Crystal record: Tm4Mn4Sn7 (I4/mmm)

The starting structure is Materials Project mp-570163.

Method
VASP relaxed the atoms and the lattice in PBE, with PBE PAW potentials (Mn_pv, Sn_d, Tm_3), a 520 eV cutoff, Gaussian smearing of 0.1 eV and 5×5×5 k-points along the computed cell's own vectors. The spins are collinear and spin–orbit coupling is left out, so no moment has an orbital part. An atom's moment is the part within a sphere round it, so the atoms' moments needn't add up to the cell's. In a test, such moments on V to Ni lay typically 0.2 to 0.4 μB from measured ordered moments. In a test, a search of spin orders like the one below ended with antiparallel spins for three in four known antiferromagnets, and with parallel ones for seven in eight ferromagnets.

Computing times, on virtual CPUs of a shared server
Method | k-points | Work | Runs | Total CPU time
PBE (VASP) | 5×5×5 | 1 cell of 30 atoms, relaxed | 5 | 21 h
A total includes any relaxation, mostly from another method's geometry, and further runs for band edges, spin states, other properties or references, whose cells and meshes can differ.

The 4f electrons of Tm are frozen in the core, as in Tm³⁺, so no computed moment includes theirs. By Hund's rules the free ion has 7 μB, from spin and orbit together, and a crystal's field can lower that. The PBE formation energy is against the pure elements, each relaxed by the same method, and has no fitted corrections. In a test on known compounds, such values lay typically 0.05 eV per atom from measured enthalpies, and over 0.18 in one case of ten. It doesn't show whether the crystal is stable against other compounds.

Structure
The crystal is tetragonal, I4/mmm (No. 139), with a = 14.954 Å, c = 5.809 Å. These and the sites are of the conventional cell, and the computed one has 30 atoms.

Element | Site | Position | Spin moment in PBE, without the 4f electrons of Tm (μB)
Mn | 16k | 0.1498, 0.3502, 1/4 | 3.05
Sn | 8h | 0.2962, 0.2962, 0 | −0.09
Sn | 8i | 0, 0.2870, 0 | −0.12
Sn | 4e | 0, 0, 0.2490 | 0.00
Sn | 8j | 0.0975, 1/2, 0 | −0.15
Tm | 8j | 0, 0.1925, 1/2 | −0.11
Tm | 8h | 0.1392, 0.1392, 0 | −0.14

Results
Net spin moment of the 30-atom cell, without the 4f electrons of Tm: PBE gives 22.38 μB
Formation energy: PBE gives −0.348 eV/atom
Volume: PBE gives 21.65 Å³ per atom

In PBE the state given has parallel spins, and no gap or one of under 0.1 eV. Its spins started with sizes of 4 μB on Mn. The crystal was first relaxed from a start with parallel spins, and two other patterns of signs were then tried at that geometry. The first state is the one given. The nearest other had antiparallel spins that don't cancel, with a net moment of 10.90 μB for this cell, and lay within 1 meV per atom of Mn of it, above or below. So small a difference leaves the true order open. The relaxation kept the symmetry of the atoms and their starting spins. Any distortions of under 0.02 Å were then averaged out.

Experiment
The measured lattice constant a is 14.88 Å (Malaman et al., 1989), while PBE gives 14.954 Å. The measured lattice constant c is 5.837 Å (Malaman et al., 1989), while PBE gives 5.809 Å.